Relaxed structures: Pb5CdS6

In Pb5CdS6, one Cd atom in 4 was replaced by Cu, Ga or In. All runs used one cell of 48 atoms, in which the atoms and the lattice relaxed.

Pb5CdS6 (P-3m1), relaxed in r2SCAN+rVV10:
{"group": "P-3m1", "cell": {"a": 4.138, "c": 20.296}, "sites": [["Cd", "1a", 0, 0, 0], ["Pb", "1b", 0, 0, 0.5], ["Pb", "2d", "1/3", "2/3", 0.3283], ["Pb", "2d", "1/3", "2/3", 0.8431], ["S", "2c", 0, 0, 0.2426], ["S", "2d", "1/3", "2/3", 0.0701], ["S", "2d", "1/3", "2/3", 0.5858]]}

Cu substituting for Cd in Pb5CdS6 (P-3m1), 1 in 4, relaxed in r2SCAN:
48
Lattice="4.1445 7.1784 0.0003 -8.289 0 -0.0003 0.0008 0.0005 20.5158" pbc="T T T"
Cu -4.142 7.176 0.996
S -6.303 1.143 1.339
S -1.982 1.144 1.34
S -4.141 4.885 1.34
S 0.003 4.784 1.404
Pb -4.141 2.391 3.177
Pb 0.003 2.394 3.216
Pb -2.066 5.978 3.216
Pb 2.072 5.978 3.216
S -4.141 0.051 4.895
S -6.167 3.561 4.895
S -2.116 3.561 4.895
S -4.141 7.177 4.955
Pb -6.214 1.194 6.728
Pb -2.069 1.194 6.728
Pb -4.142 4.784 6.728
Pb 0.004 4.784 6.765
S 0.003 2.412 8.407
S -2.051 5.97 8.407
S 2.057 5.97 8.406
S -4.141 2.391 8.491
Pb -4.141 0.006 10.268
Pb -6.206 3.583 10.268
Pb -2.075 3.584 10.268
Pb -4.141 7.177 10.286
S -6.23 1.185 11.911
S -2.052 1.186 11.911
S -4.141 4.803 11.911
S 0.004 4.784 12.038
Pb -4.141 2.391 13.819
Pb 0.003 2.404 13.812
Pb -2.058 5.974 13.812
Pb 2.066 5.975 13.812
S -4.141 0.051 15.423
S -6.168 3.562 15.423
S -2.114 3.561 15.423
S -4.141 7.177 15.591
Pb 0.004 4.784 17.306
Pb -6.246 1.176 17.374
Pb -2.036 1.176 17.374
Pb -4.141 4.822 17.374
S 0.004 2.521 18.942
S -1.956 5.916 18.942
S 1.964 5.916 18.941
S -4.142 2.391 19.115
Cd -2.048 3.6 20.499
Cd 2.054 3.6 20.498
Cd 0.003 7.152 20.498

Cu substituting for Cd in Pb5CdS6 (P-3m1), 1 in 4, relaxed in PBEsol:
48
Lattice="4.099 7.0991 -0.0001 -8.1975 -0.0003 0.0001 -0.0002 -0.0001 20.2041" pbc="T T T"
Cu -4.096 7.097 0.996
S -6.225 1.135 1.308
S -1.968 1.136 1.309
S -4.095 4.821 1.309
S 0.003 4.731 1.388
Pb -4.097 2.364 3.091
Pb 0.002 2.363 3.147
Pb -2.048 5.914 3.147
Pb 2.053 5.914 3.147
S -4.096 0.041 4.841
S -6.108 3.526 4.841
S -2.084 3.526 4.841
S -4.096 7.097 4.877
Pb -6.144 1.182 6.613
Pb -2.049 1.182 6.614
Pb -4.096 4.728 6.614
Pb 0.003 4.731 6.621
S 0.003 2.38 8.309
S -2.033 5.906 8.309
S 2.038 5.906 8.31
S -4.096 2.364 8.352
Pb -4.096 0 10.1
Pb -6.144 3.546 10.1
Pb -2.048 3.547 10.099
Pb -4.096 7.097 10.111
S -6.159 1.173 11.768
S -2.034 1.174 11.768
S -4.096 4.745 11.768
S 0.003 4.731 11.833
Pb -4.096 2.364 13.597
Pb 0.003 2.37 13.591
Pb -2.041 5.911 13.591
Pb 2.048 5.911 13.59
S -4.096 0.045 15.226
S -6.105 3.524 15.226
S -2.087 3.524 15.226
S -4.095 7.097 15.327
Pb 0.004 4.731 17.044
Pb -6.168 1.168 17.092
Pb -2.022 1.168 17.093
Pb -4.095 4.758 17.093
S 0.003 2.486 18.679
S -1.941 5.853 18.679
S 1.948 5.854 18.68
S -4.096 2.364 18.817
Cd -2.023 3.561 20.171
Cd 2.028 3.561 20.171
Cd 0.003 7.07 20.171

Ga substituting for Cd in Pb5CdS6 (P-3m1), 1 in 4, spin-polarized, relaxed in r2SCAN:
{"group": "P-3m1", "cell": {"a": 8.308, "c": 20.397}, "sites": [["Cd", "3e", 0, 0.5, 0], ["Ga", "1a", 0, 0, 0], ["Pb", "1b", 0, 0, 0.5], ["Pb", "2d", "1/3", "2/3", 0.1544], ["Pb", "2d", "1/3", "2/3", 0.6722], ["Pb", "3f", 0, 0.5, 0.5], ["Pb", "6i", 0.1662, 0.3325, 0.8431], ["Pb", "6i", 0.167, 0.3341, 0.3281], ["S", "2c", 0, 0, 0.2417], ["S", "2d", "1/3", "2/3", 0.4139], ["S", "2d", "1/3", "2/3", 0.9318], ["S", "6i", 0.0019, 0.5009, 0.2426], ["S", "6i", 0.1646, 0.3291, 0.0704], ["S", "6i", 0.1669, 0.3338, 0.5858]]}

Ga substituting for Cd in Pb5CdS6 (P-3m1), 1 in 4, spin-polarized, relaxed in PBEsol:
{"group": "P-3m1", "cell": {"a": 8.214, "c": 20.133}, "sites": [["Cd", "3e", 0, 0.5, 0], ["Ga", "1a", 0, 0, 0], ["Pb", "1b", 0, 0, 0.5], ["Pb", "2d", "1/3", "2/3", 0.154], ["Pb", "2d", "1/3", "2/3", 0.6726], ["Pb", "3f", 0, 0.5, 0.5], ["Pb", "6i", 0.1664, 0.3328, 0.8432], ["Pb", "6i", 0.167, 0.3339, 0.328], ["S", "2c", 0, 0, 0.2417], ["S", "2d", "1/3", "2/3", 0.414], ["S", "2d", "1/3", "2/3", 0.9324], ["S", "6i", 0.0024, 0.5012, 0.2422], ["S", "6i", 0.1637, 0.3274, 0.0696], ["S", "6i", 0.1669, 0.3338, 0.586]]}

In substituting for Cd in Pb5CdS6 (P-3m1), 1 in 4, relaxed in r2SCAN:
{"group": "P-3m1", "cell": {"a": 8.284, "c": 20.604}, "sites": [["Cd", "3e", 0, 0.5, 0], ["In", "1a", 0, 0, 0], ["Pb", "1b", 0, 0, 0.5], ["Pb", "2d", "1/3", "2/3", 0.1605], ["Pb", "2d", "1/3", "2/3", 0.6701], ["Pb", "3f", 0, 0.5, 0.5], ["Pb", "6i", 0.1666, 0.3332, 0.3291], ["Pb", "6i", 0.1669, 0.3338, 0.8418], ["S", "2c", 0, 0, 0.2413], ["S", "2d", "1/3", "2/3", 0.4138], ["S", "2d", "1/3", "2/3", 0.9329], ["S", "6i", 0.0041, 0.502, 0.2419], ["S", "6i", 0.1619, 0.3239, 0.0694], ["S", "6i", 0.1672, 0.3344, 0.5861]]}

In substituting for Cd in Pb5CdS6 (P-3m1), 1 in 4, relaxed in PBEsol:
{"group": "P-3m1", "cell": {"a": 8.196, "c": 20.305}, "sites": [["Cd", "3e", 0, 0.5, 0], ["In", "1a", 0, 0, 0], ["Pb", "1b", 0, 0, 0.5], ["Pb", "2d", "1/3", "2/3", 0.1593], ["Pb", "2d", "1/3", "2/3", 0.6707], ["Pb", "3f", 0, 0.5, 0.5], ["Pb", "6i", 0.1665, 0.333, 0.329], ["Pb", "6i", 0.1673, 0.3345, 0.8418], ["S", "2c", 0, 0, 0.2418], ["S", "2d", "1/3", "2/3", 0.4141], ["S", "2d", "1/3", "2/3", 0.9325], ["S", "6i", 0.0028, 0.5014, 0.2418], ["S", "6i", 0.1635, 0.327, 0.0691], ["S", "6i", 0.167, 0.334, 0.5861]]}

In substituting for Cd in Pb5CdS6 (P-3m1), 1 in 4, relaxed in r2SCAN+rVV10:
{"group": "P-3m1", "cell": {"a": 8.237, "c": 20.5}, "sites": [["Cd", "3e", 0, 0.5, 0], ["In", "1a", 0, 0, 0], ["Pb", "1b", 0, 0, 0.5], ["Pb", "2d", "1/3", "2/3", 0.1597], ["Pb", "2d", "1/3", "2/3", 0.6705], ["Pb", "3f", 0, 0.5, 0.5], ["Pb", "6i", 0.1665, 0.3331, 0.3291], ["Pb", "6i", 0.1671, 0.3343, 0.8418], ["S", "2c", 0, 0, 0.2414], ["S", "2d", "1/3", "2/3", 0.4139], ["S", "2d", "1/3", "2/3", 0.9327], ["S", "6i", 0.0037, 0.5019, 0.2418], ["S", "6i", 0.1625, 0.3249, 0.0693], ["S", "6i", 0.1671, 0.3342, 0.5862]]}
